Y2Co2RhSi (C2/m)

This crystal was modelled from Y2Rh3Ge (R-3m) by replacing 66.7% of the Rh by Co in an ordered pattern, then replacing Ge by Si.

We optimised the atoms and lattice with plane-wave PBEsol, keeping the symmetry. For comparison we relaxed it with the hybrid HSE06, the machine-learned potential PET-OMat-S and r2SCAN.

Computing times, on virtual CPUs of a shared AMD EPYC server
Method | k-points | One run
PBEsol | 8×8×8 | 52 s on 1 CPU
r2SCAN | 8×8×8 | 42 s on 1 CPU
HSE06 | 7×7×7 | 50 s on 4 CPUs
PET-OMat-S | n/a | under 1 s on 1 CPU
One run is the wall time to compute the 6-atom cell from scratch, at fixed geometry with those k-points, plus any analysis of its bands, orbitals and charges, which differs between methods.

The properties listed below are for a state with no moment on Co. HSE06 tends to make a metal's bands too wide and its moments too large, so a GGA is often nearer to measurement. The density of states is a broadened average over interpolated bands, and can be 20% or more from the value at the Fermi level itself.

data_Y2Co2RhSi
_symmetry_space_group_name_H-M 'C2/m'
_symmetry_Int_Tables_number 12
_cell_length_a 8.158
_cell_length_b 5.215
_cell_length_c 5.013
_cell_angle_alpha 90
_cell_angle_beta 119.58
_cell_angle_gamma 90
loop_
_atom_site_label
_atom_site_fract_x
_atom_site_fract_y
_atom_site_fract_z
Si1 0 0 0
Y1 0.6222 0 0.3626
Co1 0.25 0.25 0
Rh1 0 0 0.5

Property | PBEsol | HSE06 | PET-OMat-S | r2SCAN
Formation energy (eV/atom) | −0.635 | −0.451 | −0.610 | −0.524
Volume per atom (Å³) | 15.45 | 15.70 | 16.10 | 15.80
Bulk modulus (GPa) | 148 | n/a | 131 | 143
Density of states at E_F (states/eV per atom) | 0.81 | 0.50 | n/a | 0.76
Shear modulus (GPa) | 55 | n/a | 51 | 53
Debye temperature from elasticity (K) | 361 | n/a | 348 | 354
Highest phonon at Γ (cm⁻¹) | 343 | 333 | 322 | 327

It has no band gap in PBEsol, and the states at the Fermi level are mainly Co d and Y d. It has none in HSE06 either.

At 0 K, PBEsol finds no imaginary vibration at the zone centre.